Relaxed structures: InGaN2

Biaxial strain was applied to InGaN2 in the (10-10) plane. Positive strain is tensile. Indices refer to the conventional cell of the ordered crystal (P3m1). The atoms and the rest of the lattice relaxed, so that the only stress is the imposed one.

InGaN2 (P3m1), -1% biaxial strain in the (10-10) plane, relaxed in PBEsol (VASP):
{"group": "Cm", "cell": {"a": 5.857, "b": 3.32, "c": 5.445, "beta": 90.01}, "sites": [["Ga", "2a", 0.1668, 0.5, 0.9963], ["In", "2a", 0.499, 0.5, 0.4975], ["N", "2a", 0.1688, 0.5, 0.645], ["N", "2a", 0.4987, 0.5, 0.1012]]}

InGaN2 (P3m1), +1% biaxial strain in the (10-10) plane, relaxed in PBEsol (VASP):
{"group": "Cm", "cell": {"a": 5.764, "b": 3.388, "c": 5.555, "beta": 90.01}, "sites": [["Ga", "2a", 0.1666, 0.5, 0.9944], ["In", "2a", 0.001, 0, 0.4962], ["N", "2a", 0.0013, 0, 0.1029], ["N", "2a", 0.1646, 0.5, 0.6465]]}

InGaN2 (P3m1), +2% biaxial strain in the (10-10) plane, relaxed in PBEsol (VASP):
{"group": "Cm", "cell": {"a": 5.721, "b": 3.421, "c": 5.61, "beta": 90.03}, "sites": [["Ga", "2a", 0.1665, 0.5, 0.9936], ["In", "2a", 0.0019, 0, 0.4957], ["N", "2a", 0.0025, 0, 0.1036], ["N", "2a", 0.1625, 0.5, 0.6471]]}

InGaN2 (P3m1), +2% biaxial strain in the (10-10) plane, other dimensions held, relaxed in PBEsol (VASP):
{"group": "Cm", "cell": {"a": 5.809, "b": 3.421, "c": 5.61, "beta": 90.0}, "sites": [["Ga", "2a", 0.1667, 0.5, 0.9938], ["In", "2a", 0.001, 0, 0.4969], ["N", "2a", 0.0012, 0, 0.1032], ["N", "2a", 0.1644, 0.5, 0.6461]]}
